Relaxed structures: CaH2

One point defect at a time was put into CaH2: Ca vacancy; He interstitial. The perfect cell has 24 atoms. Its lattice was held, and the atoms relaxed.

CaH2 (Pnma), relaxed in WC (SIESTA):
{"group": "Pnma", "cell": {"a": 5.814, "b": 3.534, "c": 6.66}, "sites": [["Ca", "4c", 0.2383, 0.25, 0.8904], ["H", "4c", 0.0251, 0.75, 0.6803], ["H", "4c", 0.1459, 0.75, 0.0726]]}

A neutral Ca vacancy in CaH2 (Pnma), 24-atom cell, relaxed in r2SCAN (VASP):
23
Lattice="-5.8995 3.5606 0 5.8995 3.5606 0 0 -3.5606 -6.7758" pbc="T T T"
H -0.843 1.01 -6.286
Ca 1.443 1.044 -6.186
Ca -4.094 1.068 -6.165
H -0.573 -2.489 -6.148
H -2.839 -0.949 -5.753
H 3.106 -0.493 -5.77
H -0.018 2.736 -4.517
Ca 4.277 1.059 -4.164
H 1.928 1.049 -3.957
H -4.659 1.166 -4.038
H -0.493 2.404 -4.016
H -2.094 2.856 -2.934
H 3.887 2.852 -2.95
Ca -4.276 2.849 -2.558
Ca 1.656 2.885 -2.605
H 0.111 1.083 -1.961
H -0.095 4.591 -2.04
H -2.955 4.629 -1.331
H 2.789 4.629 -1.307
Ca -1.291 2.784 -0.82
Ca 4.6 2.873 -0.804
H 0.966 2.807 -0.484
H -4.972 2.867 -0.44

A neutral Ca vacancy in CaH2 (Pnma), 24-atom cell, relaxed in PBEsol (GPAW):
23
Lattice="-5.8058 3.5311 0 5.8058 3.5311 0 0 -3.5311 -6.6831" pbc="T T T"
H -0.883 1.004 -6.188
H -0.551 -2.473 -6.093
Ca 1.402 1.037 -6.098
Ca -4.02 1.054 -6.099
H -2.785 -0.952 -5.659
H 3.06 -0.479 -5.668
H -0.055 2.668 -4.417
Ca 4.254 1.054 -4.108
H -4.68 1.167 -4.001
H 1.917 1.048 -3.902
H -0.583 2.422 -3.859
H -2.023 2.785 -2.933
H 3.875 2.865 -2.927
Ca 1.635 2.869 -2.598
Ca -4.216 2.828 -2.548
H -0.074 4.547 -1.968
H 0.153 1.082 -1.888
H -2.882 4.582 -1.376
H 2.754 4.597 -1.304
Ca -1.272 2.75 -0.812
Ca 4.524 2.857 -0.786
H -4.882 2.841 -0.453
H 0.964 2.784 -0.492

A neutral Ca vacancy in CaH2 (Pnma), 24-atom cell, relaxed in WC (SIESTA):
23
Lattice="-5.8135 3.5343 0 5.8135 3.5343 0 0 -3.5343 -6.6603" pbc="T T T"
H -0.85 1 -6.169
H -0.565 -2.472 -6.076
Ca -4.065 1.049 -6.108
Ca 1.42 1.036 -6.079
H 3.065 -0.49 -5.653
H -2.79 -0.942 -5.648
H -0.093 2.667 -4.353
Ca 4.269 1.057 -4.087
H -4.666 1.182 -4.004
H 1.937 1.048 -3.889
H -0.665 2.472 -3.766
H -2.003 2.778 -2.932
H 3.878 2.862 -2.912
Ca -4.206 2.827 -2.55
Ca 1.641 2.873 -2.608
H -0.084 4.546 -1.985
H 0.171 1.076 -1.874
H -2.88 4.571 -1.371
H 2.759 4.606 -1.308
Ca -1.265 2.759 -0.802
Ca 4.536 2.847 -0.778
H -4.89 2.825 -0.465
H 0.971 2.799 -0.502

A neutral He interstitial in CaH2 (Pnma), 24-atom cell, relaxed in r2SCAN (VASP):
25
Lattice="-5.8995 3.5606 0 5.8995 3.5606 0 0 -3.5606 -6.7758" pbc="T T T"
H -0.721 -2.67 -6.293
H -0.89 0.89 -6.325
Ca -4.452 0.89 -6.049
Ca 1.247 0.89 -6.019
He 3.291 0.89 -5.896
H -2.78 -0.649 -5.59
H -2.78 2.429 -5.59
H 0.137 -0.841 -4.575
H 0.137 2.621 -4.575
Ca -1.597 0.89 -4.167
Ca 4.448 0.89 -4.074
H -3.879 0.89 -3.853
H 2.15 0.89 -3.935
H -2.09 2.672 -2.902
H 3.809 2.669 -2.902
Ca -4.355 2.689 -2.64
Ca 1.545 2.652 -2.64
H -0.149 0.89 -2.218
H -0.154 4.451 -2.149
H -3.113 4.451 -1.276
H 2.763 4.451 -1.23
Ca -1.41 2.675 -0.766
Ca 4.489 2.666 -0.766
H 0.842 2.672 -0.501
H 0.842 6.23 -0.501

A neutral He interstitial in CaH2 (Pnma), 24-atom cell, relaxed in PBEsol (GPAW):
25
Lattice="-5.8058 3.5311 0 5.8058 3.5311 0 0 -3.5311 -6.6831" pbc="T T T"
H -0.701 -2.648 -6.211
H -0.906 0.883 -6.227
Ca -4.377 0.883 -5.966
Ca 1.223 0.883 -5.944
He 3.245 0.883 -5.854
H -2.743 -0.664 -5.469
H -2.743 2.43 -5.469
H 0.131 -0.838 -4.54
H 0.131 2.603 -4.54
Ca -1.566 0.883 -4.091
Ca 4.372 0.883 -4.025
H 2.11 0.883 -3.886
H -3.822 0.883 -3.804
H 3.758 2.644 -2.858
H -2.048 2.653 -2.858
Ca 1.518 2.631 -2.613
Ca -4.287 2.666 -2.613
H -0.141 0.883 -2.166
H -0.143 4.414 -2.083
H -3.052 4.414 -1.276
H 2.714 4.414 -1.256
Ca 4.416 2.644 -0.749
Ca -1.39 2.652 -0.749
H 0.836 2.644 -0.497
H 0.836 6.184 -0.497
